Computed properties of Sc2Sn (P4/nmm)

Sc2Sn was derived from Sc2Sb (P4/nmm) by replacing Sb by Sn.

Method
VASP relaxed the cell in r2SCAN, with PBE PAW potentials (Sc_sv, Sn_d), a 450 eV cutoff, Gaussian smearing of 0.1 eV. That geometry also served for the hybrid HSE06 (VASP). A copy was also relaxed with PBEsol (VASP) and the machine-learned potential PET-MAD-S 1.6.

Computing times, on virtual CPUs of a shared AMD EPYC server
Method | k-points | One run
r2SCAN (VASP) | 9×9×5 | not given
r2SCAN (GPAW) | 9×9×5 | 10 min on 6 CPUs
PBEsol (VASP) | 9×9×5 | not given
OFR2 (VASP) | 9×9×5 | not given
HSE06 (VASP) | 8×8×4 | not given
HSE03 (VASP) | 8×8×4 | not given
PET-MAD-S 1.6 | n/a | under 1 s on 1 CPU
One run is the wall time to compute the 6-atom cell from scratch, at fixed geometry with those k-points, plus any analysis of its bands, orbitals and charges, which differs between methods. HSE06 (VASP) takes its exact exchange from every second k-point along each axis. HSE03 (VASP) takes its exact exchange from every second k-point along each axis.

HSE06 tends to make a metal's bands too wide and its moments too large, so a GGA is often nearer to measurement. The density of states is a broadened average over interpolated bands, and can be 20% or more from the value at the Fermi level itself.

Structure
The crystal is tetragonal (P4/nmm). Its primitive cell in POSCAR format:
Sc2Sn
1.0
4.2775 0 0
0 4.2775 0
0 0 7.8349
Sc Sn
4 2
Direct
0 0 0
0.5 0.5 0
0.5 0 0.3401
0 0.5 0.6599
0.5 0 0.7219
0 0.5 0.2781

Properties
Property | Method and value
Formation energy (eV/atom) | r2SCAN gives −0.668, PBEsol gives −0.623, PET-MAD-S 1.6 gives −0.632
Volume per atom (Å³) | r2SCAN gives 23.89, PBEsol gives 23.03, PET-MAD-S 1.6 gives 24.10
Bulk modulus (GPa) | PET-MAD-S 1.6 gives 68
Density of states at E_F (states/eV per atom) | r2SCAN gives 0.62, HSE06 gives 0.29, PBEsol gives 0.82

It has no band gap in r2SCAN, and the states at the Fermi level are mainly Sc d. It has none in HSE06 or HSE03 either.

Stability
At 0 K, PET-MAD-S 1.6 finds no imaginary vibration in a supercell of 24 atoms.